Al4PBi2Sb (I-42m)

This crystal was derived from In4PAs2Sb (I-42m; itself made from In2PAs by substitution) by replacing In by Ga, then replacing As by Bi, then replacing Ga by Al.

How was it computed?
Structure relaxed by PBEsol in the program VASP. Also run on that structure: the hybrid HSE06 (VASP) and LAK (VASP). Relaxed separately: the machine-learned potential PET-MAD-S 1.6.

Computing times, on virtual CPUs of a shared server
Method | k-points | One run
PBEsol (VASP) | 6×6×6 | 2.2 min on 1 CPU
LAK (VASP) | 6×6×6 | 5.1 min on 1 CPU
HSE06 (VASP) | 3×3×3 | 6.8 min on 2 CPUs
PET-MAD-S 1.6 | n/a | under 1 s on 1 CPU
One run is the wall time to compute the 8-atom cell from scratch, at fixed geometry with those k-points, plus any analysis of its bands, orbitals and charges, which differs between methods.

The HSE06 k-mesh misses a band edge, which was reached by a step of 0.57 eV along the PBEsol bands. Spin-orbit coupling is left out of the properties listed below, though the crystal holds Bi. The formation energy's elemental references include orthorhombic P.

What does the calculation predict?
Band gap (eV): PBEsol gives 0.52, HSE06 gives 1.14, LAK gives 1.03
Formation energy (eV/atom): PBEsol gives −0.076, PET-MAD-S 1.6 gives −0.194
Volume per atom (Å³): PBEsol gives 27.93, PET-MAD-S 1.6 gives 28.18
Bulk modulus (GPa): PET-MAD-S 1.6 gives 53
Harmonic-mean electron mass (m_e): PBEsol gives 0.259
Harmonic-mean hole mass (m_e): PBEsol gives 0.11

In PBEsol the gap is indirect; the valence edge is mainly Bi p; the conduction edge is mainly Al p and Bi s.

What is known of its stability?
At 0 K, PET-MAD-S 1.6 finds no imaginary vibration in a supercell of 64 atoms.

Where are the atoms?
Tetragonal, I-42m (No. 121), with a = 6.065 Å, c = 12.147 Å
P 2b (0, 0, 1/2)
Bi 4d (0, 1/2, 1/4)
Al 8i (0.230, 0.230, 0.3853)
Sb 2a (0, 0, 0)